Crystal record: ScLaTiAlO6 (R3)

This crystal was derived from ScBi2AlO6 (R3; itself made from ScBiO3 by substitution) by replacing 50% of the Bi by La in an ordered pattern, then replacing Bi by Ti.

We optimised the atoms and lattice with plane-wave LDA in VASP, keeping the symmetry. For comparison we relaxed it with the machine-learned potential SevenNet-l3i5.

Computing times, on virtual CPUs of a shared server
Method | k-points | Work | Runs | Total CPU time
LDA (VASP) | 7×7×7 | 5 cells of 10 atoms, relaxed | 47 | 2.8 h
r2SCAN (VASP) | 7×7×7 | 5 cells of 10 atoms, fixed geometry | 23 | 2.1 h
SevenNet-l3i5 | n/a | 5 cells of 10 atoms, relaxed, some with phonons and elastic constants | 181 | 7.2 min
This crystal was computed as one of a series. A total includes any relaxation, mostly from another method's geometry, and further runs for band edges, spin states, other properties or references, whose cells and meshes can differ.

LDA often misses the gap of magnetic compounds like this one. The density of states is a broadened average over interpolated bands, and can be 20% or more from the value at the Fermi level itself. The spins were started parallel, and another order may lie lower.

The crystal is trigonal (R3). Its primitive cell in fractional coordinates:
a, b, c = 5.523, 5.523, 5.523 Å; α, β, γ = 56.75°, 56.75°, 56.75°
O 0.4368 0.8372 0.1116
O 0.3875 0.94 0.5185
O 0.94 0.5185 0.3875
O 0.8372 0.1116 0.4368
O 0.1116 0.4368 0.8372
O 0.5185 0.3875 0.94
Al 0.2099 0.2099 0.2099
Sc 0.7241 0.7241 0.7241
La 0.9765 0.9765 0.9765
Ti 0.5148 0.5148 0.5148

Property | LDA | SevenNet-l3i5
Formation energy (eV/atom) | −3.551 | −3.141
Spin moment per atom (μB) | 0.10 | n/a
Volume per atom (Å³) | 11.02 | 11.66
Bulk modulus (GPa) | n/a | 160
Density of states at E_F (states/eV per atom) | 0.50 | n/a

It has no band gap in LDA, and the states at the Fermi level are mainly Ti d.

At 0 K, SevenNet-l3i5 finds no imaginary vibration in a supercell of 80 atoms.